Crystal record: In2Ga3AuAs6 (P3m1)

In2Ga3AuAs6 was derived from In2Ga3AlSb6 (P3m1; itself made from GaSb by substitution) by replacing Al by Au, then replacing Sb by As.

Structure relaxed by LDA in the program GPAW. Relaxed separately: the machine-learned potential PET-OMAD-S.

Computing times, on virtual CPUs of a shared server
Method | k-points | One run
LDA (GPAW) | 10×10×2 | 2.5 min on 4 CPUs
r2SCAN (VASP) | 10×10×2 | not given
PET-OMAD-S | n/a | under 1 s on 1 CPU
One run is the wall time to compute the 12-atom cell from scratch, at fixed geometry with those k-points, plus any analysis of its bands, orbitals and charges, which differs between methods.

The density of states is a broadened average over interpolated bands, and can be 20% or more from the value at the Fermi level itself.

data_In2Ga3AuAs6
_symmetry_space_group_name_H-M 'P3m1'
_symmetry_Int_Tables_number 156
_cell_length_a 4.077
_cell_length_b 4.077
_cell_length_c 20.07
_cell_angle_alpha 90
_cell_angle_beta 90
_cell_angle_gamma 120
loop_
_atom_site_label
_atom_site_fract_x
_atom_site_fract_y
_atom_site_fract_z
Au1 0 0 0.5018
Ga1 0 0 0.003
Ga2 0.3333 0.6667 0.6639
Ga3 0.3333 0.6667 0.1632
In1 0.6667 0.3333 0.8348
In2 0.6667 0.3333 0.3336
As1 0.6667 0.3333 0.9645
As2 0.3333 0.6667 0.7859
As3 0 0 0.6267
As4 0.6667 0.3333 0.4632
As5 0.3333 0.6667 0.2846
As6 0 0 0.1249

At 0 K, PET-OMAD-S finds no imaginary vibration in a supercell of 48 atoms.

Formation energy (eV/atom): LDA gives −0.140, PET-OMAD-S gives −0.136
Volume per atom (Å³): LDA gives 24.08, PET-OMAD-S gives 24.71
Bulk modulus (GPa): PET-OMAD-S gives 61
Density of states within 0.4 eV of E_F (states/eV per atom): LDA gives 0.26

It has no band gap in LDA, and the states at the Fermi level are mainly As p and Au d.